ErIrSi3 (I4mm)

This crystal was derived from YIrSi3 (I4mm) by replacing Y by Lu, then replacing Lu by Er.

Method
Structure relaxed by PBEsol in our DFT code. Also run on that structure: PBEsol+U+SOC (VASP; U = 6 eV on Dy f, U = 6 eV on Er f). Relaxed separately: the hybrid HSE06 (our DFT code).

Computing times, on virtual CPUs of a shared AMD EPYC server
Method | k-points | One run
PBEsol (our DFT code) | 9×9×9 | 69 s on 1 CPU
PBEsol+U+SOC (VASP) | 9×9×9 | not given
r2SCAN (our DFT code) | 9×9×9 | 2.1 min on 1 CPU
HSE06 (our DFT code) | 7×7×7 | 98 s on 16 CPUs
HSE12s (our DFT code) | 7×7×7 | 8.6 min on 12 CPUs
One run is the wall time to compute the 5-atom cell from scratch, at fixed geometry with those k-points, plus any analysis of its bands, orbitals and charges, which differs between methods.

PBEsol: Without U the 4f levels lie too near the Fermi level. HSE06: An open 4f shell can settle in one of several states, which need not be the lowest. PBEsol+U+SOC: An open 4f shell can settle in one of several states; the spins' axis needn't be the easy one; the orbital moments and any gap depend on which of an open shell's states the run finds, which needn't be the lowest. HSE06 tends to make a metal's bands too wide and its moments too large, so a GGA is often nearer to measurement. The density of states is a broadened average over interpolated bands, and can be 20% or more from the value at the Fermi level itself. The spins were started parallel, and another order may lie lower.

Structure
The crystal is tetragonal (I4mm). Its primitive cell in extended XYZ format, in Å:
5
Lattice="-4.1309 0 0 0 4.1309 0 2.0655 -2.0655 -4.8977" pbc="T T T"
Si 0 0 -4.086
Si -2.065 0 -2.608
Si 0 2.065 -2.608
Er -2.065 2.065 -4.891
Ir -2.065 2.065 -1.502

Stability
At 0 K, the machine-learned potential SevenNet-0 finds no imaginary vibration in a supercell of 40 atoms.

Properties
Property | PBEsol | HSE06 | PBEsol+U+SOC
Formation energy (eV/atom) | −0.832 | n/a | n/a
Spin moment per atom (μB) | 0.50 | 0.49 | 0.57
Volume per atom (Å³) | 16.72 | 17.06 | n/a
Density of states at E_F (states/eV per atom) | 1.61 | 0.79 | 0.45

It has no band gap in PBEsol. It has none in HSE06 or HSE12s either. All-electron LDA (VWN) in the program FLEUR disagrees on the density of states at E_F, giving 2.68 states/eV per atom. TM in the program VASP has no result, as its relaxation didn't settle in 14 steps.